Relaxed structures: Al3B5As8

Hydrostatic pressure was applied to Al3B5As8. The atoms and the lattice relaxed at each pressure.

Al3B5As8 (Pm), at 1.5 GPa, relaxed in PBE+D3(BJ):
{"group": "Pm", "cell": {"a": 6.149, "b": 3.272, "c": 12.701, "beta": 95.79}, "sites": [["Al", "1a", 0.0183, 0, 0.1857], ["Al", "1a", 0.7356, 0, 0.79], ["Al", "1b", 0.53, 0.5, 0.3133], ["As", "1a", 0.1373, 0, 0.8302], ["As", "1a", 0.3764, 0, 0.4332], ["As", "1a", 0.6381, 0, 0.1103], ["As", "1a", 0.8462, 0, 0.5935], ["As", "1b", 0.1747, 0.5, 0.0648], ["As", "1b", 0.3491, 0.5, 0.6194], ["As", "1b", 0.6067, 0.5, 0.9261], ["As", "1b", 0.907, 0.5, 0.3893], ["B", "1a", 0.0781, 0, 0.3537], ["B", "1a", 0.1805, 0, 0.6687], ["B", "1b", 0.269, 0.5, 0.909], ["B", "1b", 0.4669, 0.5, 0.1507], ["B", "1b", 0.6862, 0.5, 0.6622]]}

Al3B5As8 (Pm), at 3 GPa, relaxed in PBE+D3(BJ):
{"group": "Pm", "cell": {"a": 6.104, "b": 3.253, "c": 12.647, "beta": 95.92}, "sites": [["Al", "1a", 0.019, 0, 0.1864], ["Al", "1a", 0.7353, 0, 0.7897], ["Al", "1b", 0.5284, 0.5, 0.3133], ["As", "1a", 0.1383, 0, 0.8293], ["As", "1a", 0.3788, 0, 0.4348], ["As", "1a", 0.6357, 0, 0.1114], ["As", "1a", 0.8468, 0, 0.5924], ["As", "1b", 0.1692, 0.5, 0.0628], ["As", "1b", 0.3504, 0.5, 0.619], ["As", "1b", 0.6099, 0.5, 0.9274], ["As", "1b", 0.907, 0.5, 0.39], ["B", "1a", 0.0797, 0, 0.3544], ["B", "1a", 0.181, 0, 0.6679], ["B", "1b", 0.2709, 0.5, 0.9084], ["B", "1b", 0.4615, 0.5, 0.1507], ["B", "1b", 0.6881, 0.5, 0.662]]}

Al3B5As8 (Pm), at 6 GPa, relaxed in PBE+D3(BJ):
{"group": "Pm", "cell": {"a": 6.006, "b": 3.223, "c": 12.563, "beta": 96.07}, "sites": [["Al", "1a", 0.0213, 0, 0.1877], ["Al", "1a", 0.7344, 0, 0.7897], ["Al", "1b", 0.5244, 0.5, 0.3125], ["As", "1a", 0.1408, 0, 0.828], ["As", "1a", 0.385, 0, 0.4378], ["As", "1a", 0.6302, 0, 0.114], ["As", "1a", 0.8482, 0, 0.591], ["As", "1b", 0.156, 0.5, 0.0582], ["As", "1b", 0.3532, 0.5, 0.6186], ["As", "1b", 0.6168, 0.5, 0.9303], ["As", "1b", 0.9075, 0.5, 0.3902], ["B", "1a", 0.0841, 0, 0.3554], ["B", "1a", 0.1827, 0, 0.6669], ["B", "1b", 0.2748, 0.5, 0.9074], ["B", "1b", 0.4488, 0.5, 0.1503], ["B", "1b", 0.692, 0.5, 0.6622]]}
